Relaxed structures: SnO

A uniaxial stress strained a sheet of SnO in its plane, at right angles to a shortest lattice vector. Positive strain is tensile. The atoms and the rest of the lattice relaxed, so that the only stress is the imposed one.

A sheet of SnO, +0.8% uniaxial strain in its plane, at right angles to a shortest lattice vector, relaxed in PBEsol (Quantum ESPRESSO):
4
Lattice="0 3.7473 0 -3.8095 0 0 0 0 15.3239" pbc="T T F"
Sn 0 1.874 6.486
O -1.905 1.874 7.644
O 0 0 7.679
Sn -1.905 0 8.838

A sheet of SnO, +1.6% uniaxial strain in its plane, at right angles to a shortest lattice vector, relaxed in PBEsol (Quantum ESPRESSO):
4
Lattice="0 3.7097 0 -3.8398 0 0 0 0 15.3239" pbc="T T F"
Sn 0 1.855 6.485
O -1.92 1.855 7.626
O 0 0 7.698
Sn -1.92 0 8.839

A sheet of SnO, +2.4% uniaxial strain in its plane, at right angles to a shortest lattice vector, relaxed in PBEsol (Quantum ESPRESSO):
4
Lattice="0 3.683 0 -3.87 0 0 0 0 15.3239" pbc="T T F"
Sn 0 1.842 6.486
O -1.935 1.842 7.61
O 0 0 7.714
Sn -1.935 0 8.838

A sheet of SnO, +2.4% uniaxial strain in its plane, at right angles to a shortest lattice vector, other dimensions held, relaxed in PBEsol (Quantum ESPRESSO):
4
Lattice="0 3.7793 0 -3.87 0 0 0 0 15.3239" pbc="T T F"
Sn 0 1.89 6.501
O -1.935 1.89 7.638
O 0 0 7.686
Sn -1.935 0 8.823
